Computed properties of CaMgSb (I4/mmm)

The starting structure is a calculated one from the Alexandria database (agm002343650).

We optimised the atoms and lattice with plane-wave r2SCAN in VASP, keeping the symmetry. For comparison we relaxed it with PBEsol (VASP).

Computing times, on virtual CPUs of a shared Intel Xeon server
Method | k-points | One run
r2SCAN (VASP) | 9×9×9 | 4.9 min on 1 CPU
PBEsol (VASP) | 9×9×9 | 2 min on 1 CPU
LAK (VASP) | 9×9×9 | 5.4 min on 1 CPU
MS-PBEl (VASP) | 9×9×9 | 3.7 min on 2 CPUs
HSE12s (VASP) | 5×5×5 | 12 min on 12 CPUs
HSE06 (VASP) | 8×8×8 | 19 min on 16 CPUs
One run is the wall time to compute the 6-atom cell from scratch, at fixed geometry with those k-points, plus any analysis of its bands, orbitals and charges, which differs between methods. HSE06 (VASP) takes its exact exchange from every second k-point along each axis.

The thermal expansion is from quasi-harmonic theory to first order, for the perfect crystal. Against 74 measured crystals, r2SCAN's mean coefficient was typically 10% off, and one time in ten 30% or more. PBEsol's was no worse, at 9% and 21%. The phonons were computed in supercells, with k-meshes of their own and a smearing of 0.3 eV. The learned potential's expansion is only a rough guide: typically 10% off PBEsol's, and at times a third or more. A metal's electrons add a small part, which the learned potential leaves out. The heat capacity is that of harmonic phonons and any free electrons at the static lattice, with the work of expansion. Against 65 measured crystals, the heat capacity in r2SCAN or PBEsol was typically 1.5% off, and one time in ten 5% or more.

The crystal is tetragonal (I4/mmm). Its primitive cell in extended XYZ format, in Å:
6
Lattice="0 -4.4619 0 -4.4619 0 0 2.231 -2.231 -8.068" pbc="T T T"
Mg 0 -2.231 0
Mg -2.231 0 0
Ca -2.231 -2.231 -5.36
Ca 0 -4.462 -2.708
Sb -2.231 -2.231 -2.127
Sb 0 -4.462 -5.941

Property | r2SCAN | PBEsol
Formation energy (eV/atom) | −0.860 | −0.761
Volume per atom (Å³) | 26.77 | 26.08
Mean linear thermal expansion coefficient at 300 K (10⁻⁶/K) | 16.3 | 16.8
Heat capacity at constant pressure at 300 K (J/(K·mol of atoms)) | 24.4 | 24.5

It has no band gap in r2SCAN, and the states at the Fermi level are mainly Ca d and Sb p. It has none in HSE06 either.

At 0 K, r2SCAN finds no imaginary vibration at the zone centre.